Relaxed structures: MgNd

Biaxial strain was applied to MgNd in the (001) plane. Positive strain is tensile. The atoms and the rest of the lattice relaxed, so that the only stress is the imposed one.

MgNd (P4/mmm), spin-polarized, relaxed in PBEsol (VASP):
{"group": "P4/mmm", "cell": {"a": 3.829, "c": 3.918}, "sites": [["Mg", "1a", 0, 0, 0], ["Nd", "1d", 0.5, 0.5, 0.5]]}

MgNd (P4/mmm), spin-polarized, relaxed in r2SCAN (VASP):
{"group": "P4/mmm", "cell": {"a": 3.93, "c": 3.988}, "sites": [["Mg", "1a", 0, 0, 0], ["Nd", "1d", 0.5, 0.5, 0.5]]}

MgNd (P4/mmm), -2% biaxial strain in the (001) plane, spin-polarized, relaxed in PBEsol (VASP):
{"group": "P4/mmm", "cell": {"a": 3.752, "c": 4.094}, "sites": [["Mg", "1a", 0, 0, 0], ["Nd", "1d", 0.5, 0.5, 0.5]]}

MgNd (P4/mmm), -2% biaxial strain in the (001) plane, spin-polarized, relaxed in r2SCAN (VASP):
{"group": "P4/mmm", "cell": {"a": 3.792, "c": 4.288}, "sites": [["Mg", "1a", 0, 0, 0], ["Nd", "1d", 0.5, 0.5, 0.5]]}

MgNd (P4/mmm), +1% biaxial strain in the (001) plane, spin-polarized, relaxed in r2SCAN (VASP):
{"group": "P4/mmm", "cell": {"a": 3.908, "c": 4.019}, "sites": [["Mg", "1a", 0, 0, 0], ["Nd", "1d", 0.5, 0.5, 0.5]]}

MgNd (P4/mmm), +2% biaxial strain in the (001) plane, spin-polarized, relaxed in PBEsol (VASP):
{"group": "P4/mmm", "cell": {"a": 3.905, "c": 3.824}, "sites": [["Mg", "1a", 0, 0, 0], ["Nd", "1d", 0.5, 0.5, 0.5]]}

MgNd (P4/mmm), +2% biaxial strain in the (001) plane, other dimensions held, spin-polarized, relaxed in PBEsol (VASP):
{"group": "P4/mmm", "cell": {"a": 3.905, "c": 3.918}, "sites": [["Mg", "1a", 0, 0, 0], ["Nd", "1d", 0.5, 0.5, 0.5]]}
